Relaxed structures: Ti

In pure Ti, one Ti atom in 36 (14-fold site) was replaced by Sc or Zr. All runs used one cell of 36 atoms, in which the atoms and the lattice relaxed.

Ti (P6/mmm), relaxed in r2SCAN+D3(BJ):
{"group": "P6/mmm", "cell": {"a": 4.531, "c": 2.804}, "sites": [["Ti", "1a", 0, 0, 0], ["Ti", "2d", "1/3", "2/3", 0.5]]}

Sc substituting for Ti (14-fold site) in Ti (P6/mmm), 1 in 36, relaxed in r2SCAN:
{"group": "P6/mmm", "cell": {"a": 9.153, "c": 8.518}, "sites": [["Sc", "1a", 0, 0, 0], ["Ti", "2d", "1/3", "2/3", 0.5], ["Ti", "2e", 0, 0, 0.3359], ["Ti", "3f", 0, 0.5, 0], ["Ti", "4h", "1/3", "2/3", 0.1674], ["Ti", "6i", 0, 0.5, 0.3336], ["Ti", "6m", 0.167, 0.334, 0.5], ["Ti", "12o", 0.1685, 0.337, 0.1692]]}

Sc substituting for Ti (14-fold site) in Ti (P6/mmm), 1 in 36, relaxed in PBEsol:
{"group": "P6/mmm", "cell": {"a": 9.046, "c": 8.438}, "sites": [["Sc", "1a", 0, 0, 0], ["Ti", "2d", "1/3", "2/3", 0.5], ["Ti", "2e", 0, 0, 0.3363], ["Ti", "3f", 0, 0.5, 0], ["Ti", "4h", "1/3", "2/3", 0.1675], ["Ti", "6i", 0, 0.5, 0.3335], ["Ti", "6m", 0.167, 0.334, 0.5], ["Ti", "12o", 0.1685, 0.3369, 0.1692]]}

Sc substituting for Ti (14-fold site) in Ti (P6/mmm), 1 in 36, relaxed in r2SCAN+D3(BJ):
{"group": "P6/mmm", "cell": {"a": 9.078, "c": 8.458}, "sites": [["Sc", "1a", 0, 0, 0], ["Ti", "2d", "1/3", "2/3", 0.5], ["Ti", "2e", 0, 0, 0.3357], ["Ti", "3f", 0, 0.5, 0], ["Ti", "4h", "1/3", "2/3", 0.1674], ["Ti", "6i", 0, 0.5, 0.3336], ["Ti", "6m", 0.167, 0.334, 0.5], ["Ti", "12o", 0.1684, 0.3369, 0.1691]]}

Zr substituting for Ti (14-fold site) in Ti (P6/mmm), 1 in 36, relaxed in r2SCAN:
{"group": "P6/mmm", "cell": {"a": 9.167, "c": 8.514}, "sites": [["Ti", "2d", "1/3", "2/3", 0.5], ["Ti", "2e", 0, 0, 0.3373], ["Ti", "3f", 0, 0.5, 0], ["Ti", "4h", "1/3", "2/3", 0.1673], ["Ti", "6i", 0, 0.5, 0.3337], ["Ti", "6m", 0.167, 0.3341, 0.5], ["Ti", "12o", 0.1684, 0.3368, 0.1694], ["Zr", "1a", 0, 0, 0]]}

Zr substituting for Ti (14-fold site) in Ti (P6/mmm), 1 in 36, relaxed in PBEsol:
{"group": "P6/mmm", "cell": {"a": 9.06, "c": 8.432}, "sites": [["Ti", "2d", "1/3", "2/3", 0.5], ["Ti", "2e", 0, 0, 0.3375], ["Ti", "3f", 0, 0.5, 0], ["Ti", "4h", "1/3", "2/3", 0.1674], ["Ti", "6i", 0, 0.5, 0.3337], ["Ti", "6m", 0.1671, 0.3342, 0.5], ["Ti", "12o", 0.1684, 0.3368, 0.1694], ["Zr", "1a", 0, 0, 0]]}

Zr substituting for Ti (14-fold site) in Ti (P6/mmm), 1 in 36, relaxed in r2SCAN+D3(BJ):
{"group": "P6/mmm", "cell": {"a": 9.093, "c": 8.454}, "sites": [["Ti", "2d", "1/3", "2/3", 0.5], ["Ti", "2e", 0, 0, 0.3372], ["Ti", "3f", 0, 0.5, 0], ["Ti", "4h", "1/3", "2/3", 0.1673], ["Ti", "6i", 0, 0.5, 0.3337], ["Ti", "6m", 0.167, 0.3341, 0.5], ["Ti", "12o", 0.1684, 0.3369, 0.1694], ["Zr", "1a", 0, 0, 0]]}
